Crystal record: MnBi2Ta2O9 (Cmc21)

The starting structure is that of PbBi2Nb2O9 (Cmc21), with Pb replaced by Mn, and Nb replaced by Ta.

Method
VASP relaxed the atoms and the lattice in PBE+U, with PBE PAW potentials (O, Mn_pv, Ta_pv, Bi), a 520 eV cutoff, Gaussian smearing of 0.05 eV, U = 3.9 eV on Mn d and 4×4×4 k-points along the computed cell's own vectors. r2SCAN was run once at that geometry, with no U, from the same starting spins. The spins are collinear and spin–orbit coupling is left out, so no moment has an orbital part. An atom's moment is the part within a sphere round it, so the atoms' moments needn't add up to the cell's. In a test, such moments on V to Ni lay typically 0.2 to 0.4 μB from measured ordered moments. In a test, a search of spin orders like the one below ended with antiparallel spins for three in four known antiferromagnets, and with parallel ones for seven in eight ferromagnets.

Computing times, on virtual CPUs of a shared Intel Xeon server
Method | k-points | Work | Runs | Total CPU time
PBE+U (VASP) | 4×4×4 | 1 cell of 28 atoms, relaxed | 5 | 3 h
r2SCAN (VASP) | 4×4×4 | 1 cell of 28 atoms, fixed geometry | 1 | 82 min
A total includes any relaxation, mostly from another method's geometry, and further runs for band edges, spin states, other properties or references, whose cells and meshes can differ.

The PBE+U formation energy is against the pure elements, each relaxed by the same method but with no U on Mn. It includes the fitted corrections of Wang et al. (2021) that the Materials Project uses: −0.687 eV for each O and −1.668 eV for each Mn. In a test on known compounds, such values lay typically 0.05 eV per atom from measured enthalpies, and over 0.18 in one case of ten. It doesn't show whether the crystal is stable against other compounds.

Results
Property | Method and value
Net spin moment of the 28-atom cell | PBE+U gives 0.00 μB, r2SCAN gives 0.00 μB
Formation energy | PBE+U gives −2.608 eV/atom
Volume | PBE+U gives 13.43 Å³ per atom

In PBE+U the state given has antiparallel spins that cancel, and a gap at the computed k-points. Its spins started with sizes of 5 μB on Mn. The crystal was first relaxed from a start with parallel spins, and one other pattern of signs was then tried at that geometry. That lay 6 meV per atom of Mn below the first state, so it was relaxed in its turn and is the one given. The first had parallel spins, with a net moment of 10.00 μB for this cell. So small a difference leaves the true order open. The relaxation kept the symmetry of the atoms and their starting spins. Any distortions of under 0.02 Å were then averaged out.

Structure
The crystal is orthorhombic (Cmc21). Its 28-atom cell in POSCAR format:
MnBi2Ta2O9
1.0
0 5.3932 0
0 0 5.4918
12.6929 -2.6966 0
O Mn Ta Bi
18 2 4 4
Direct
0.5107 0.7905 0.6972
0.6096 0.5009 0.113
0.0265 0.1048 0.1759
0.4893 0.2905 0.3028
0.2608 0.4653 0.5007
0.1413 0.3433 0
0.1865 0.2905 0.6972
0.1493 0.6048 0.1759
0.4965 0.5009 0.887
0.7392 0.9653 0.4993
0.8507 0.1048 0.8241
0.2399 0.9653 0.5007
0.8135 0.7905 0.3028
0.7601 0.4653 0.4993
0.9735 0.6048 0.8241
0.3904 0.0009 0.887
0.8587 0.8433 0
0.5035 0.0009 0.113
0.7454 0.2432 0
0.2546 0.7432 0
0.6752 0.783 0.841
0.8342 0.783 0.159
0.1658 0.283 0.841
0.3249 0.283 0.159
0.4724 0.6943 0.3967
0.9243 0.1943 0.3967
0.5276 0.1943 0.6033
0.0757 0.6943 0.6033

Spin moments in μB, in the same order of atoms:
PBE+U: 0.00 0.00 0.01 0.00 0.00 0.00 0.00 −0.01 0.00 0.00 0.01 0.00 0.00 0.00 −0.01 0.00 0.00 0.00 4.64 −4.64 0.00 0.00 0.00 0.00 0.00 0.00 0.00 0.00
r2SCAN: 0.00 0.00 0.02 0.00 0.00 0.01 0.00 −0.02 0.00 0.00 0.02 0.00 0.00 0.00 −0.02 0.00 −0.01 0.00 4.56 −4.56 0.00 0.00 0.00 0.00 0.00 0.00 0.00 0.00